Relaxed structures: GaAl3O6

In GaAl3O6, one Al atom in 9 (site 2 of 3) was replaced by Si or Er. All runs used one cell of 30 atoms, in which the atoms and the lattice relaxed.

GaAl3O6 (P1), relaxed in r2SCAN (VASP):
30
Lattice="-1.3839 2.9327 5.5074 -4.5698 1.4664 -5.5007 -5.9533 -4.3985 0.0066" pbc="T T T"
O -4.976 0 -4.096
Al -9.072 -1.466 -3.741
O -7.228 -1.466 -3.114
O -9.206 0 -2.41
O -3.253 1.466 -2.417
Al -7.412 -2.932 -1.74
Al -7.412 0 -1.74
O -5.607 0.001 -1.435
O -5.607 2.933 -1.435
Ga -4.579 -1.465 -1.11
Ga -10.533 0.001 -1.103
Ga -4.579 1.467 -1.11
O -7.732 -1.466 -0.589
O -1.779 0 -0.596
O -7.732 1.466 -0.589
O -4.162 -1.466 0.659
O -10.116 0 0.666
O -4.163 1.466 0.659
Al -7.315 -1.466 1.133
Al -1.361 0 1.127
Al -7.315 1.466 1.133
O -6.36 -2.932 1.412
O -6.36 0 1.412
Al -4.502 0 1.76
Al -4.502 2.933 1.76
O -8.612 -1.466 2.393
O -2.659 0 2.387
O -4.637 1.466 3.09
Al -2.842 1.466 3.761
O -6.99 0.001 4.073

GaAl3O6 (started in P1), relaxed in PBEsol (VASP) (doubtful: it relaxed to a cell whose proportions differ from the given one's by over 8%):
{"group": "Cm", "cell": {"a": 11.917, "b": 2.942, "c": 5.685, "beta": 104.12}, "sites": [["Al", "2a", 0.1588, 0.5, 0.3187], ["Al", "2a", 0.3406, 0, 0.6826], ["Al", "2a", 0.4092, 0.5, 0.204], ["Ga", "2a", 0.0919, 0, 0.798], ["O", "2a", 0.1652, 0, 0.1185], ["O", "2a", 0.1753, 0, 0.5601], ["O", "2a", 0.3271, 0.5, 0.4341], ["O", "2a", 0.3375, 0.5, 0.8907], ["O", "2a", 0.4956, 0, 0.2547], ["O", "2a", 0.4993, 0, 0.7386]]}

Si substituting for Al (site 2 of 3) in GaAl3O6 (P1), 1 in 9, relaxed in r2SCAN (VASP):
30
Lattice="-1.4174 2.9086 5.5558 -4.5668 1.4505 -5.5185 -5.9844 -4.3594 0.0334" pbc="T T T"
O -5.015 -0.001 -4.1
Al -9.113 -1.432 -3.725
O -7.264 -1.521 -3.067
O -9.192 -0.015 -2.419
O -3.209 1.453 -2.339
Si -7.514 -2.901 -1.708
Al -7.402 0.002 -1.736
O -5.856 -2.908 -1.478
O -5.593 -0.071 -1.418
O -5.589 2.977 -1.412
Ga -4.54 -1.591 -1.095
Ga -4.644 1.451 -1.081
Ga -10.522 0.138 -1.041
O -7.791 -1.526 -0.584
O -1.803 0.075 -0.639
O -7.685 1.452 -0.563
O -4.151 -1.439 0.715
O -4.18 1.449 0.678
O -10.225 -0.014 0.793
Al -1.384 0.011 1.117
Al -7.378 -1.452 1.185
Al -7.377 1.44 1.19
O -6.41 -2.9 1.453
O -6.406 -0.01 1.45
Al -4.523 0.001 1.798
Al -4.562 2.879 1.788
O -2.637 0.014 2.419
O -8.684 -1.403 2.47
O -4.632 1.471 3.084
Al -2.83 1.456 3.773

Si substituting for Al (site 2 of 3) in GaAl3O6 (P1), 1 in 9, relaxed in PBEsol (VASP) (doubtful: it relaxed to a cell whose proportions differ from the given one's by over 8%):
30
Lattice="-1.4177 2.9241 5.5699 -4.5613 1.4598 -5.5317 -5.9787 -4.3835 0.0357" pbc="T T T"
O -5.013 0.001 -4.115
Al -9.109 -1.444 -3.732
O -7.25 -1.537 -3.059
O -9.198 -0.012 -2.421
O -3.207 1.461 -2.358
Si -7.48 -2.919 -1.726
Al -7.405 0.006 -1.732
O -5.794 -2.923 -1.467
O -5.593 -0.049 -1.417
O -5.593 2.97 -1.411
Ga -4.546 -1.554 -1.091
Ga -4.621 1.461 -1.075
Ga -10.526 0.091 -1.042
O -7.773 -1.541 -0.595
O -1.791 0.081 -0.649
O -7.713 1.46 -0.565
O -4.131 -1.455 0.715
O -4.155 1.463 0.689
O -10.199 -0.008 0.785
Al -1.396 0.012 1.12
Al -7.377 -1.461 1.181
Al -7.38 1.449 1.188
O -6.401 -0.009 1.443
O -6.409 -2.917 1.459
Al -4.524 0.001 1.802
Al -4.563 2.903 1.796
O -2.648 0.013 2.433
O -8.67 -1.396 2.494
O -4.644 1.477 3.098
Al -2.842 1.458 3.792
